Relaxed structures: CdIn2Se2Te2

A uniaxial stress strained CdIn2Se2Te2 along [100]. Positive strain is tensile. Indices refer to the conventional cell of the ordered crystal (C2). On the tetragonal axes of the simpler crystal in which Se and Te aren't told apart, [100] is of the type <110>. The atoms and the rest of the lattice relaxed, so that the only stress is the imposed one.

CdIn2Se2Te2 (C2), -3% uniaxial strain along [100], relaxed in PBE (GPAW):
{"group": "C2", "cell": {"a": 8.394, "b": 12.354, "c": 6.112, "beta": 133.0}, "sites": [["Cd", "2a", 0, 0.9963, 0], ["In", "2a", 0, 0.4962, 0], ["In", "2b", 0, 0.2581, 0.5], ["Se", "4c", 0.2452, 0.8636, 0.9828], ["Te", "4c", 0.2155, 0.6361, 0.4966]]}

CdIn2Se2Te2 (C2), -1.5% uniaxial strain along [100], relaxed in PBE (GPAW):
{"group": "C2", "cell": {"a": 8.523, "b": 12.239, "c": 6.151, "beta": 133.33}, "sites": [["Cd", "2a", 0, 0.9952, 0], ["In", "2a", 0, 0.4959, 0], ["In", "2b", 0, 0.2572, 0.5], ["Se", "4c", 0.2464, 0.8641, 0.984], ["Te", "4c", 0.2171, 0.6368, 0.4973]]}

CdIn2Se2Te2 (C2), +1.5% uniaxial strain along [100], relaxed in PBE (GPAW):
{"group": "C2", "cell": {"a": 8.783, "b": 12.013, "c": 6.241, "beta": 134.01}, "sites": [["Cd", "2a", 0, 0.9934, 0], ["In", "2a", 0, 0.495, 0], ["In", "2b", 0, 0.2558, 0.5], ["Se", "4c", 0.2485, 0.865, 0.9864], ["Te", "4c", 0.2209, 0.6379, 0.4979]]}

CdIn2Se2Te2 (C2), +3% uniaxial strain along [100], relaxed in PBE (GPAW):
{"group": "C2", "cell": {"a": 8.913, "b": 11.9, "c": 6.289, "beta": 134.35}, "sites": [["Cd", "2a", 0, 0.9926, 0], ["In", "2a", 0, 0.4943, 0], ["In", "2b", 0, 0.2553, 0.5], ["Se", "4c", 0.2494, 0.8655, 0.9877], ["Te", "4c", 0.2231, 0.6383, 0.4979]]}

CdIn2Se2Te2 (C2), +3% uniaxial strain along [100], other dimensions held, relaxed in PBE (GPAW):
{"group": "C2", "cell": {"a": 8.913, "b": 12.125, "c": 6.284, "beta": 134.51}, "sites": [["Cd", "2a", 0, 0.9926, 0], ["In", "2a", 0, 0.4941, 0], ["In", "2b", 0, 0.2554, 0.5], ["Se", "4c", 0.2497, 0.3668, 0.0105], ["Te", "4c", 0.2245, 0.6371, 0.4976]]}
